Relaxed structures: CoAuIn3

Hydrostatic pressure was applied to CoAuIn3. The atoms and the lattice relaxed at each pressure.

CoAuIn3 (P3m1), relaxed in optB86b-vdW (VASP):
{"group": "P3m1", "cell": {"a": 4.525, "c": 5.56}, "sites": [["Au", "1b", "1/3", "2/3", 0.8368], ["Co", "1a", 0, 0, 0.1389], ["In", "1a", 0, 0, 0.6289], ["In", "1b", "1/3", "2/3", 0.3405], ["In", "1c", "2/3", "1/3", 0.055]]}

CoAuIn3 (P3m1), relaxed in MS2 (VASP):
{"group": "P3m1", "cell": {"a": 4.481, "c": 5.501}, "sites": [["Au", "1b", "1/3", "2/3", 0.8393], ["Co", "1a", 0, 0, 0.1376], ["In", "1a", 0, 0, 0.6291], ["In", "1b", "1/3", "2/3", 0.3414], ["In", "1c", "2/3", "1/3", 0.0526]]}

CoAuIn3 (P3m1), at 3 GPa, relaxed in r2SCAN (our DFT code):
{"group": "P3m1", "cell": {"a": 4.471, "c": 5.492}, "sites": [["Au", "1b", "1/3", "2/3", 0.8371], ["Co", "1a", 0, 0, 0.1392], ["In", "1a", 0, 0, 0.6285], ["In", "1b", "1/3", "2/3", 0.3407], ["In", "1c", "2/3", "1/3", 0.0544]]}

CoAuIn3 (P3m1), at 3 GPa, relaxed in PBEsol (our DFT code):
{"group": "P3m1", "cell": {"a": 4.446, "c": 5.462}, "sites": [["Au", "1b", "1/3", "2/3", 0.8391], ["Co", "1a", 0, 0, 0.1372], ["In", "1a", 0, 0, 0.6279], ["In", "1b", "1/3", "2/3", 0.3421], ["In", "1c", "2/3", "1/3", 0.0537]]}

CoAuIn3 (P3m1), at 3 GPa, relaxed in optB86b-vdW (VASP):
{"group": "P3m1", "cell": {"a": 4.478, "c": 5.515}, "sites": [["Au", "1b", "1/3", "2/3", 0.8374], ["Co", "1a", 0, 0, 0.1387], ["In", "1a", 0, 0, 0.6279], ["In", "1b", "1/3", "2/3", 0.3414], ["In", "1c", "2/3", "1/3", 0.0547]]}

CoAuIn3 (P3m1), at 3 GPa, relaxed in MS2 (VASP):
{"group": "P3m1", "cell": {"a": 4.44, "c": 5.46}, "sites": [["Au", "1b", "1/3", "2/3", 0.8398], ["Co", "1a", 0, 0, 0.1369], ["In", "1a", 0, 0, 0.6281], ["In", "1b", "1/3", "2/3", 0.3423], ["In", "1c", "2/3", "1/3", 0.0528]]}

CoAuIn3 (P3m1), at 6 GPa, relaxed in r2SCAN (our DFT code):
{"group": "P3m1", "cell": {"a": 4.432, "c": 5.455}, "sites": [["Au", "1b", "1/3", "2/3", 0.8377], ["Co", "1a", 0, 0, 0.1389], ["In", "1a", 0, 0, 0.6278], ["In", "1b", "1/3", "2/3", 0.3415], ["In", "1c", "2/3", "1/3", 0.0541]]}

CoAuIn3 (P3m1), at 6 GPa, relaxed in PBEsol (our DFT code):
{"group": "P3m1", "cell": {"a": 4.409, "c": 5.426}, "sites": [["Au", "1b", "1/3", "2/3", 0.8394], ["Co", "1a", 0, 0, 0.1371], ["In", "1a", 0, 0, 0.6272], ["In", "1b", "1/3", "2/3", 0.3427], ["In", "1c", "2/3", "1/3", 0.0537]]}

CoAuIn3 (P3m1), at 6 GPa, relaxed in optB86b-vdW (VASP):
{"group": "P3m1", "cell": {"a": 4.437, "c": 5.475}, "sites": [["Au", "1b", "1/3", "2/3", 0.8378], ["Co", "1a", 0, 0, 0.1385], ["In", "1a", 0, 0, 0.6271], ["In", "1b", "1/3", "2/3", 0.3421], ["In", "1c", "2/3", "1/3", 0.0545]]}

CoAuIn3 (P3m1), at 6 GPa, relaxed in MS2 (VASP):
{"group": "P3m1", "cell": {"a": 4.406, "c": 5.422}, "sites": [["Au", "1b", "1/3", "2/3", 0.8401], ["Co", "1a", 0, 0, 0.1364], ["In", "1a", 0, 0, 0.6274], ["In", "1b", "1/3", "2/3", 0.3429], ["In", "1c", "2/3", "1/3", 0.0532]]}

CoAuIn3 (P3m1), at 9 GPa, relaxed in r2SCAN (our DFT code):
{"group": "P3m1", "cell": {"a": 4.398, "c": 5.421}, "sites": [["Au", "1b", "1/3", "2/3", 0.838], ["Co", "1a", 0, 0, 0.1387], ["In", "1a", 0, 0, 0.6272], ["In", "1b", "1/3", "2/3", 0.342], ["In", "1c", "2/3", "1/3", 0.054]]}

CoAuIn3 (P3m1), at 9 GPa, relaxed in PBEsol (our DFT code):
{"group": "P3m1", "cell": {"a": 4.376, "c": 5.394}, "sites": [["Au", "1b", "1/3", "2/3", 0.8396], ["Co", "1a", 0, 0, 0.137], ["In", "1a", 0, 0, 0.6265], ["In", "1b", "1/3", "2/3", 0.3432], ["In", "1c", "2/3", "1/3", 0.0537]]}

CoAuIn3 (P3m1), at 9 GPa, relaxed in optB86b-vdW (VASP):
{"group": "P3m1", "cell": {"a": 4.402, "c": 5.44}, "sites": [["Au", "1b", "1/3", "2/3", 0.8382], ["Co", "1a", 0, 0, 0.1383], ["In", "1a", 0, 0, 0.6265], ["In", "1b", "1/3", "2/3", 0.3426], ["In", "1c", "2/3", "1/3", 0.0544]]}

CoAuIn3 (P3m1), at 9 GPa, relaxed in MS2 (VASP):
{"group": "P3m1", "cell": {"a": 4.374, "c": 5.39}, "sites": [["Au", "1b", "1/3", "2/3", 0.8405], ["Co", "1a", 0, 0, 0.1361], ["In", "1a", 0, 0, 0.6268], ["In", "1b", "1/3", "2/3", 0.3436], ["In", "1c", "2/3", "1/3", 0.053]]}
